Relaxed structures: Bi2Se3

A uniaxial stress strained Bi2Se3 along [0001]. Positive strain is tensile. The atoms and the rest of the lattice relaxed, so that the only stress is the imposed one.

Bi2Se3 (R-3m), relaxed in LDA (VASP):
{"group": "R-3m", "cell": {"a": 4.112, "c": 27.901}, "sites": [["Bi", "6c", 0, 0, 0.4014], ["Se", "3a", 0, 0, 0], ["Se", "6c", 0, 0, 0.2091]]}

Bi2Se3 (R-3m), -1.5% uniaxial strain along [0001], relaxed in r2SCAN+D3(BJ) (our DFT code):
{"group": "R-3m", "cell": {"a": 4.154, "c": 28.833}, "sites": [["Bi", "6c", 0, 0, 0.3999], ["Se", "3a", 0, 0, 0], ["Se", "6c", 0, 0, 0.2133]]}

Bi2Se3 (R-3m), -1.5% uniaxial strain along [0001], relaxed in rVV10 (our DFT code):
{"group": "R-3m", "cell": {"a": 4.249, "c": 28.512}, "sites": [["Bi", "6c", 0, 0, 0.4015], ["Se", "3a", 0, 0, 0], ["Se", "6c", 0, 0, 0.2101]]}

Bi2Se3 (R-3m), -1.5% uniaxial strain along [0001], relaxed in HSE06+D3(BJ) (our DFT code):
{"group": "R-3m", "cell": {"a": 4.103, "c": 27.839}, "sites": [["Bi", "6c", 0, 0, 0.4012], ["Se", "3a", 0, 0, 0], ["Se", "6c", 0, 0, 0.2103]]}

Bi2Se3 (R-3m), -1.5% uniaxial strain along [0001], relaxed in LDA (CP2K):
{"group": "R-3m", "cell": {"a": 4.132, "c": 27.439}, "sites": [["Bi", "6c", 0, 0, 0.4017], ["Se", "3a", 0, 0, 0], ["Se", "6c", 0, 0, 0.2082]]}

Bi2Se3 (R-3m), -3% uniaxial strain along [0001], relaxed in r2SCAN+D3(BJ) (our DFT code):
{"group": "R-3m", "cell": {"a": 4.168, "c": 28.394}, "sites": [["Bi", "6c", 0, 0, 0.4004], ["Se", "3a", 0, 0, 0], ["Se", "6c", 0, 0, 0.2124]]}

Bi2Se3 (R-3m), -3% uniaxial strain along [0001], relaxed in rVV10 (our DFT code):
{"group": "R-3m", "cell": {"a": 4.268, "c": 28.078}, "sites": [["Bi", "6c", 0, 0, 0.4018], ["Se", "3a", 0, 0, 0], ["Se", "6c", 0, 0, 0.2095]]}

Bi2Se3 (R-3m), -3% uniaxial strain along [0001], relaxed in HSE06+D3(BJ) (our DFT code):
{"group": "R-3m", "cell": {"a": 4.12, "c": 27.415}, "sites": [["Bi", "6c", 0, 0, 0.4016], ["Se", "3a", 0, 0, 0], ["Se", "6c", 0, 0, 0.2095]]}

Bi2Se3 (R-3m), -3% uniaxial strain along [0001], relaxed in LDA (CP2K):
{"group": "R-3m", "cell": {"a": 4.15, "c": 27.021}, "sites": [["Bi", "6c", 0, 0, 0.402], ["Se", "3a", 0, 0, 0], ["Se", "6c", 0, 0, 0.2075]]}

Bi2Se3 (R-3m), -4.5% uniaxial strain along [0001], relaxed in r2SCAN+D3(BJ) (our DFT code):
{"group": "R-3m", "cell": {"a": 4.184, "c": 27.955}, "sites": [["Bi", "6c", 0, 0, 0.4008], ["Se", "3a", 0, 0, 0], ["Se", "6c", 0, 0, 0.2116]]}

Bi2Se3 (R-3m), -4.5% uniaxial strain along [0001], relaxed in rVV10 (our DFT code):
{"group": "R-3m", "cell": {"a": 4.287, "c": 27.643}, "sites": [["Bi", "6c", 0, 0, 0.4021], ["Se", "3a", 0, 0, 0], ["Se", "6c", 0, 0, 0.2089]]}

Bi2Se3 (R-3m), -4.5% uniaxial strain along [0001], relaxed in LDA (VASP):
{"group": "R-3m", "cell": {"a": 4.168, "c": 26.64}, "sites": [["Bi", "6c", 0, 0, 0.4024], ["Se", "3a", 0, 0, 0], ["Se", "6c", 0, 0, 0.2072]]}

Bi2Se3 (R-3m), -4.5% uniaxial strain along [0001], relaxed in HSE06+D3(BJ) (our DFT code):
{"group": "R-3m", "cell": {"a": 4.139, "c": 26.991}, "sites": [["Bi", "6c", 0, 0, 0.4019], ["Se", "3a", 0, 0, 0], ["Se", "6c", 0, 0, 0.2089]]}

Bi2Se3 (R-3m), -4.5% uniaxial strain along [0001], other dimensions held, relaxed in r2SCAN+D3(BJ) (our DFT code):
{"group": "R-3m", "cell": {"a": 4.143, "c": 27.955}, "sites": [["Bi", "6c", 0, 0, 0.401], ["Se", "3a", 0, 0, 0], ["Se", "6c", 0, 0, 0.2108]]}

Bi2Se3 (R-3m), -4.5% uniaxial strain along [0001], other dimensions held, relaxed in rVV10 (our DFT code):
{"group": "R-3m", "cell": {"a": 4.233, "c": 27.643}, "sites": [["Bi", "6c", 0, 0, 0.4023], ["Se", "3a", 0, 0, 0], ["Se", "6c", 0, 0, 0.2081]]}

Bi2Se3 (R-3m), -4.5% uniaxial strain along [0001], other dimensions held, relaxed in HSE06+D3(BJ) (our DFT code):
{"group": "R-3m", "cell": {"a": 4.089, "c": 26.991}, "sites": [["Bi", "6c", 0, 0, 0.4021], ["Se", "3a", 0, 0, 0], ["Se", "6c", 0, 0, 0.2081]]}

Bi2Se3 (R-3m), -4.5% uniaxial strain along [0001], other dimensions held, relaxed in LDA (CP2K):
{"group": "R-3m", "cell": {"a": 4.116, "c": 26.603}, "sites": [["Bi", "6c", 0, 0, 0.4025], ["Se", "3a", 0, 0, 0], ["Se", "6c", 0, 0, 0.2061]]}
